Relaxed structures: Sn3N4

The amount of C in Sn3N4 was varied, by putting it in place of one N atom (site 1 of 2) in cells of 28 and 14 atoms. In each cell the atoms and the lattice relaxed.

C substituting for N (site 1 of 2) in Sn3N4 (P63/m), 6.25% C, spin-polarized, relaxed in PBEsol (VASP):
{"group": "P-6", "cell": {"a": 8.898, "c": 6.855}, "sites": [["C", "1b", 0, 0, 0.5], ["N", "1a", 0, 0, 0], ["N", "2i", "2/3", "1/3", 0.2512], ["N", "3j", 0.3463, 0.3456, 0], ["N", "3k", 0.0143, 0.6461, 0.5], ["N", "6l", 0.0196, 0.3395, 0.2482], ["Sn", "3j", 0.0832, 0.2594, 0], ["Sn", "3k", 0.089, 0.2677, 0.5], ["Sn", "6l", 0.4914, 0.4163, 0.249]]}

C substituting for N (site 1 of 2) in Sn3N4 (P63/m), 12.5% C, relaxed in PBEsol (VASP):
{"group": "P-6", "cell": {"a": 8.986, "c": 3.395}, "sites": [["C", "1e", "2/3", "1/3", 0], ["N", "1d", "1/3", "2/3", 0.5], ["N", "3j", 0.0178, 0.6793, 0], ["N", "3k", 0.3109, 0.015, 0.5], ["Sn", "3j", 0.4006, 0.1578, 0], ["Sn", "3k", 0.1605, 0.7528, 0.5]]}
